Relaxed structures: Ca2Rh

Films of Ca2Rh with (101) faces were cut to different thicknesses. Each has the bulk's composition, and bare surfaces. The in-plane lattice was held at the bulk's, and all atoms relaxed.

The (101) surface of Ca2Rh (I4/mcm), 4.6 Å film, relaxed in r2SCAN:
6
Lattice="5.865 -0.0102 0 -1.6641 5.624 0 0 0 15.9137" pbc="T T F"
Ca 3.858 3.138 6.383
Ca 1.167 0.819 6.971
Rh 0.722 3.753 7.246
Rh 2.576 2.536 8.667
Ca 2.131 5.471 8.943
Ca -0.56 3.152 9.531

The (101) surface of Ca2Rh (I4/mcm), 4.6 Å film, relaxed in PBEsol:
6
Lattice="5.7939 0 0 -1.6343 5.5587 0 0 0 15.9137" pbc="T T F"
Ca 3.799 3.116 6.395
Ca 1.146 0.811 6.971
Rh 0.712 3.72 7.243
Rh 2.556 2.505 8.671
Ca 2.122 5.414 8.943
Ca -0.53 3.109 9.519

The (101) surface of Ca2Rh (I4/mcm), 6.9 Å film, relaxed in r2SCAN:
9
Lattice="5.865 -0.0102 0 -1.6641 5.624 0 0 0 18.2164" pbc="T T F"
Ca 3.821 3.13 6.37
Ca 1.222 0.808 6.919
Rh 0.885 3.584 7.165
Ca 2.294 5.478 8.751
Rh 2.449 2.488 9.108
Ca -0.504 3.193 9.465
Rh 3.942 1.296 11.051
Ca 1.184 0.836 11.298
Ca 2.678 3.985 11.847

The (101) surface of Ca2Rh (I4/mcm), 6.9 Å film, relaxed in PBEsol:
9
Lattice="5.7939 0 0 -1.6343 5.5587 0 0 0 18.2164" pbc="T T F"
Ca 3.77 3.095 6.41
Ca 1.202 0.796 6.944
Rh 0.862 3.557 7.177
Ca 2.294 5.431 8.743
Rh 2.426 2.467 9.108
Ca -0.487 3.177 9.474
Rh 3.913 1.274 11.039
Ca 1.168 0.822 11.272
Ca 2.649 3.934 11.806

The (101) surface of Ca2Rh (I4/mcm), 9.2 Å film, relaxed in r2SCAN:
12
Lattice="5.865 -0.0102 0 -1.6641 5.624 0 0 0 20.5191" pbc="T T F"
Ca 3.784 3.203 6.414
Ca 1.197 0.853 6.879
Rh 0.787 3.676 7.188
Ca 2.254 5.589 8.778
Rh 2.409 2.575 8.982
Ca -0.593 3.102 9.502
Ca 1.338 0.719 11.018
Rh 4.202 1.235 11.537
Ca 2.693 3.846 11.741
Rh -0.041 0.145 13.331
Ca -0.451 2.968 13.64
Ca 2.826 0.607 14.105

The (101) surface of Ca2Rh (I4/mcm), 9.2 Å film, relaxed in PBEsol:
12
Lattice="5.7939 0 0 -1.6343 5.5587 0 0 0 20.5191" pbc="T T F"
Ca 3.755 3.168 6.469
Ca 1.194 0.844 6.927
Rh 0.78 3.652 7.228
Ca 2.267 5.532 8.792
Rh 2.412 2.539 9.017
Ca -0.563 3.086 9.529
Ca 1.306 0.693 10.99
Rh 4.125 1.241 11.502
Ca 2.635 3.806 11.727
Rh -0.037 0.128 13.291
Ca -0.451 2.935 13.592
Ca 2.782 0.611 14.05

The (101) surface of Ca2Rh (I4/mcm), 11.5 Å film, relaxed in r2SCAN:
15
Lattice="5.865 -0.0102 0 -1.6641 5.624 0 0 0 22.8218" pbc="T T F"
Ca 3.759 3.174 6.371
Ca 1.181 0.828 6.873
Rh 0.83 3.635 7.123
Ca 2.217 5.564 8.766
Rh 2.428 2.54 8.984
Ca -0.564 3.115 9.416
Ca 1.235 0.737 11.07
Rh 4.126 1.275 11.411
Ca 2.761 3.974 11.752
Ca -0.315 2.929 13.406
Rh 5.818 0.003 13.837
Ca 2.914 0.664 14.055
Rh -0.21 4.413 15.699
Ca 2.864 3.947 15.948
Ca 0.186 1.469 16.451

The (101) surface of Ca2Rh (I4/mcm), 11.5 Å film, relaxed in PBEsol:
15
Lattice="5.7939 0 0 -1.6343 5.5587 0 0 0 22.8218" pbc="T T F"
Ca 3.736 3.124 6.443
Ca 1.184 0.804 6.938
Rh 0.83 3.597 7.177
Ca 2.24 5.495 8.795
Rh 2.432 2.494 9.037
Ca -0.528 3.086 9.46
Ca 1.218 0.702 11.067
Rh 4.075 1.264 11.411
Ca 2.708 3.923 11.754
Ca -0.307 2.92 13.362
Rh 5.719 0.034 13.785
Ca 2.858 0.697 14.027
Rh -0.199 4.367 15.645
Ca 2.815 3.919 15.884
Ca 0.162 1.463 16.379
